Relaxed structures: Cr8Ru

In Cr8Ru, every Ru atom was replaced by Ni or Os. Each began in the structure of Cr8Ru, and the atoms and the lattice relaxed within its symmetry.

Cr8Os (I4/mmm), relaxed in PBEsol (Quantum ESPRESSO):
{"group": "I4/mmm", "cell": {"a": 8.541, "c": 2.842}, "sites": [["Cr", "8h", 0.1722, 0.1722, 0.5], ["Cr", "8i", 0, 0.335, 0], ["Os", "2a", 0, 0, 0]]}
